AgCdAlTe3 (Cm)

The starting structure is a calculated one, made by putting other elements into a structure from the Materials Project or the Crystallography Open Database and relaxing it with the learned potential PET-OMat.

How was it computed?
The geometry is from HSE06 (VASP, 450 eV cutoff) under symmetry constraints. Single-point runs followed with G0W0@HSE06 (VASP). Values from r2SCAN (VASP) follow a separate relaxation.

Computing times, on virtual CPUs of a shared Intel Xeon server
Method | k-points | One run
HSE06 (VASP) | 4×3×4 | 6.5 min on 8 CPUs
r2SCAN (VASP) | 6×5×6 | 3.8 min on 1 CPU
MS0 (VASP) | 6×5×6 | 3.3 min on 1 CPU
MS2 (VASP) | 6×5×6 | 4.8 min on 1 CPU
DD-PBE0 (VASP) | 4×3×4 | 94 s on 16 CPUs
G0W0@HSE06 (VASP) | 3×2×3 | 14 min on 16 CPUs
evGW@r2SCAN (VASP) | 3×2×3 | 16 min on 16 CPUs
One run is the wall time to compute the 6-atom cell from scratch, at fixed geometry with those k-points, plus any analysis of its bands, orbitals and charges, which differs between methods. One run of DD-PBE0 (VASP) leaves out the run for its permittivity. Semilocal runs correct the energies, forces and stresses of HSE06 (VASP) for a coarse k-mesh, and a single run's time leaves them out.

The G0W0@HSE06 gap is rough, as its basis and k-mesh aren't fully converged. Spin-orbit coupling is left out of the properties listed below, though the crystal holds Te. The HSE06 k-mesh is coarse, which can put its gap about 0.05 eV off.

What does the calculation predict?
Property | HSE06 | G0W0@HSE06 | r2SCAN
Band gap (eV) | 1.28 | 1.61 | 0.89
Formation energy (eV/atom) | −0.507 | n/a | −0.461
Volume per atom (Å³) | 32.35 | n/a | 32.23
Harmonic-mean electron mass (m_e) | 0.132 | n/a | 0.125

In HSE06 the valence edge is mainly Te p; the conduction edge is mainly Te s and Al s. evGW@r2SCAN tends to overestimate gaps. The self-consistent evGW@r2SCAN in the program VASP gives a band gap of 1.61 eV. Local-orbital LDA in the program SIESTA disagrees on the band gap, giving 0.35 eV. PBEsol in the program VASP disagrees on the formation energy, giving −0.306 eV/atom.

What is known of its stability?
At 0 K, the machine-learned potential PET-MAD-S 1.6 finds no imaginary vibration in a supercell of 24 atoms.

Where are the atoms?
Monoclinic, Cm (No. 8), with a = 14.926 Å, b = 4.453 Å, c = 6.481 Å, β = 115.7°
Al 2a (0.6602, 0, 0.639)
Ag 2a (0.0003, 0, 0.998)
Cd 2a (0.3288, 0, 0.323)
Te 2a (0.1613, 0, 0.879), 2a (0.5026, 0, 0.256), 2a (0.8238, 0, 0.586)